YGaAlN3 (P1)

YGaAlN3 was built from YGaAlN3 (Cc; itself made from YAl2N3 by substitution) by rearranging the Al and Ga atoms into a pattern of space group P1.

Method
We optimised the atoms and lattice with plane-wave PBEsol in VASP. For comparison we relaxed it with the machine-learned potential PET-OMAD-S.

Computing times, on virtual CPUs of a shared server
Method | k-points | One run
PBEsol (VASP) | 4×4×2 | 3.4 min on 4 CPUs
PET-OMAD-S | n/a | under 1 s on 1 CPU
One run is the wall time to compute the 24-atom cell from scratch, at fixed geometry with those k-points, plus any analysis of its bands, orbitals and charges, which differs between methods.

Structure
The crystal is triclinic (P1). Its primitive cell in extended XYZ format, in Å:
24
Lattice="-0.0021 -5.8089 0.0026 -5.088 2.9026 0.0015 -0.0006 0.0046 -10.3286" pbc="T T T"
N -1.926 0.802 -9.59
N -1.911 0.818 -4.444
N -3.148 -2.045 -9.589
N -3.146 -2.09 -4.387
N -3.122 -3.695 -7.074
N -3.168 -3.692 -1.863
N -1.965 -0.795 -7.068
N -1.938 -0.839 -1.819
N -0.047 -1.729 -9.924
N -5.079 1.126 -4.82
N -5.087 -1.214 -7.381
N -5.038 -1.159 -2.202
Al -3.321 -1.93 -7.719
Al -3.301 -1.93 -2.512
Al -1.763 0.969 -7.716
Al -1.777 -0.955 -10.265
Ga -3.33 -3.858 -10.259
Ga -3.299 -3.861 -5.141
Ga -1.763 0.964 -2.516
Ga -1.777 -0.971 -5.143
Y -5.087 1.094 -7.561
Y -5.085 1.11 -2.443
Y -0.008 -3.995 -10.172
Y -5.071 -1.129 -5.008

Properties
Property | Method and value
Band gap (eV) | PBEsol gives 2.30
Formation energy (eV/atom) | PBEsol gives −1.232, PET-OMAD-S gives −1.222
Volume per atom (Å³) | PBEsol gives 12.72, PET-OMAD-S gives 12.72
Bulk modulus (GPa) | PET-OMAD-S gives 161

In PBEsol the gap is indirect; the valence edge is mainly N p; the conduction edge is mainly Y d.

Stability
At 0 K, PET-OMAD-S finds no imaginary vibration at the zone centre.